Relaxed structures: Pd2CuSn

One point defect at a time was put into Pd2CuSn: Cu vacancy; Pd-on-Sn antisite. The perfect cell has 32 atoms. Its lattice was held, and the atoms relaxed.

Pd2CuSn (P4/mmm), relaxed in r2SCAN+SOC:
{"group": "P4/mmm", "cell": {"a": 4.0, "c": 3.837}, "sites": [["Cu", "1a", 0, 0, 0], ["Pd", "2e", 0, 0.5, 0.5], ["Sn", "1c", 0.5, 0.5, 0]]}

A neutral Cu vacancy in Pd2CuSn (P4/mmm), 32-atom cell, relaxed in r2SCAN:
{"group": "I4/mmm", "cell": {"a": 7.999, "c": 15.355}, "sites": [["Cu", "2b", 0, 0, 0.5], ["Cu", "4c", 0, 0.5, 0], ["Cu", "4d", 0, 0.5, 0.25], ["Cu", "4e", 0, 0, 0.2509], ["Pd", "16n", 0, 0.2491, 0.3767], ["Pd", "16n", 0, 0.2514, 0.1265], ["Sn", "8f", 0.25, 0.25, 0.25], ["Sn", "8h", 0.2427, 0.2427, 0]]}

A neutral Cu vacancy in Pd2CuSn (P4/mmm), 32-atom cell, relaxed in PBEsol:
{"group": "I4/mmm", "cell": {"a": 7.937, "c": 15.302}, "sites": [["Cu", "2b", 0, 0, 0.5], ["Cu", "4c", 0, 0.5, 0], ["Cu", "4d", 0, 0.5, 0.25], ["Cu", "4e", 0, 0, 0.2514], ["Pd", "16n", 0, 0.2491, 0.3771], ["Pd", "16n", 0, 0.2514, 0.1269], ["Sn", "8f", 0.25, 0.25, 0.25], ["Sn", "8h", 0.2417, 0.2417, 0]]}

A neutral Cu vacancy in Pd2CuSn (P4/mmm), 32-atom cell, relaxed in r2SCAN+SOC:
{"group": "I4/mmm", "cell": {"a": 7.999, "c": 15.348}, "sites": [["Cu", "2b", 0, 0, 0.5], ["Cu", "4c", 0, 0.5, 0], ["Cu", "4d", 0, 0.5, 0.25], ["Cu", "4e", 0, 0, 0.2508], ["Pd", "16n", 0, 0.2491, 0.3767], ["Pd", "16n", 0, 0.2514, 0.1265], ["Sn", "8f", 0.25, 0.25, 0.25], ["Sn", "8h", 0.2427, 0.2427, 0]]}

A neutral Pd-on-Sn antisite in Pd2CuSn (P4/mmm), 32-atom cell, relaxed in r2SCAN:
{"group": "I4/mmm", "cell": {"a": 7.999, "c": 15.355}, "sites": [["Cu", "8f", 0.25, 0.25, 0.25], ["Cu", "8h", 0.2402, 0.2402, 0.5], ["Pd", "2b", 0, 0, 0.5], ["Pd", "16n", 0, 0.2487, 0.1238], ["Pd", "16n", 0, 0.2511, 0.3733], ["Sn", "2a", 0, 0, 0], ["Sn", "4c", 0, 0.5, 0], ["Sn", "4d", 0, 0.5, 0.25], ["Sn", "4e", 0, 0, 0.2515]]}

A neutral Pd-on-Sn antisite in Pd2CuSn (P4/mmm), 32-atom cell, relaxed in PBEsol:
{"group": "I4/mmm", "cell": {"a": 7.937, "c": 15.302}, "sites": [["Cu", "8f", 0.25, 0.25, 0.25], ["Cu", "8h", 0.2406, 0.2406, 0.5], ["Pd", "2b", 0, 0, 0.5], ["Pd", "16n", 0, 0.249, 0.124], ["Pd", "16n", 0, 0.2505, 0.3737], ["Sn", "2a", 0, 0, 0], ["Sn", "4c", 0, 0.5, 0], ["Sn", "4d", 0, 0.5, 0.25], ["Sn", "4e", 0, 0, 0.2512]]}

A neutral Pd-on-Sn antisite in Pd2CuSn (P4/mmm), 32-atom cell, relaxed in r2SCAN+SOC:
{"group": "I4/mmm", "cell": {"a": 7.999, "c": 15.348}, "sites": [["Cu", "8f", 0.25, 0.25, 0.25], ["Cu", "8h", 0.2402, 0.2402, 0], ["Pd", "2a", 0, 0, 0], ["Pd", "16n", 0, 0.2488, 0.3762], ["Pd", "16n", 0, 0.2511, 0.1266], ["Sn", "2b", 0, 0, 0.5], ["Sn", "4c", 0, 0.5, 0], ["Sn", "4d", 0, 0.5, 0.25], ["Sn", "4e", 0, 0, 0.2485]]}
